Monoclinic ZrNbWMo from first principles

ZrNbWMo was built from TiNbWMo (Pm; itself made from TiMo by substitution) by replacing Ti by Zr.

Method
The DFT code relaxed the cell in PBEsol, with the DFT code's soft PAW datasets, plane waves to 420 eV, Gaussian smearing of 0.1 eV. A copy was also relaxed with the machine-learned potential MACE-MPA-0.

Computing times, on virtual CPUs of a shared Intel Xeon (Granite Rapids) server
Method | k-points | One run
PBEsol | 13×8×7 | 2.2 min on 1 CPU
r2SCAN | 13×8×7 | 2 min on 1 CPU
MACE-MPA-0 | n/a | under 1 s on 1 CPU
One run is the wall time to compute the 4-atom cell from scratch, at fixed geometry with those k-points, plus any analysis of its bands, orbitals and charges, which differs between methods.

The plasma energy is the unscreened one, from the bands' slopes on the Fermi surface, which was sampled on a fine grid of its own, and not on the k-mesh. It is not the plasmon's energy, which is shifted by transitions between bands. Among metals that have been measured, Drude fits to optical data mostly come within 10% of such values for simple and noble metals. They are up to about 40% lower for transition metals and their compounds, and lower still for strongly correlated ones. The mean over directions is a root mean square. Spin-orbit coupling can matter with W: in tests on metals with 5d elements, it lowered the plasma energy by 5% typically and 17% at most. The resistivity is only the part that phonons cause in a perfect, ordered crystal, by the Boltzmann equation with harmonic phonons and no thermal expansion. In tests, half of 39 compounds measured 1.2 to 2 times PBEsol's, in part from their defects. A third measured more, carbides often several times as much, and a few somewhat less. Spin-orbit coupling is left out, and can matter with W: in tests with Ta, W, Re, Ir and Pt, leaving it out put the resistivity 4 to 36% low. The mean over directions is the inverse of the mean conductivity, and is near a polycrystal's value.

Properties
Method | Formation energy (eV/atom) | Volume per atom (Å³) | Resistivity from phonons at 300 K (mean over directions), in μΩ cm | Drude plasma energy (mean over directions), in eV
PBEsol | 0.061 | 17.11 | 16.3 | 7.11
MACE-MPA-0 | 0.062 | 17.78 | n/a | n/a

It has no band gap in PBEsol.

Stability
At 0 K, PBEsol finds no imaginary vibration in a supercell of 96 atoms. In PBEsol it is unstable against its elements.

Structure
The crystal is monoclinic (Pm). Its primitive cell in POSCAR format:
ZrNbWMo
1.0
2.8488 0 -0.0383
0 4.5088 0
-0.7898 0 5.3381
Zr Nb Mo W
1 1 1 1
Direct
0.7585 0.5 0.2487
0.2433 0.5 0.7498
0.0039 0 0.9951
0.4943 0 0.5064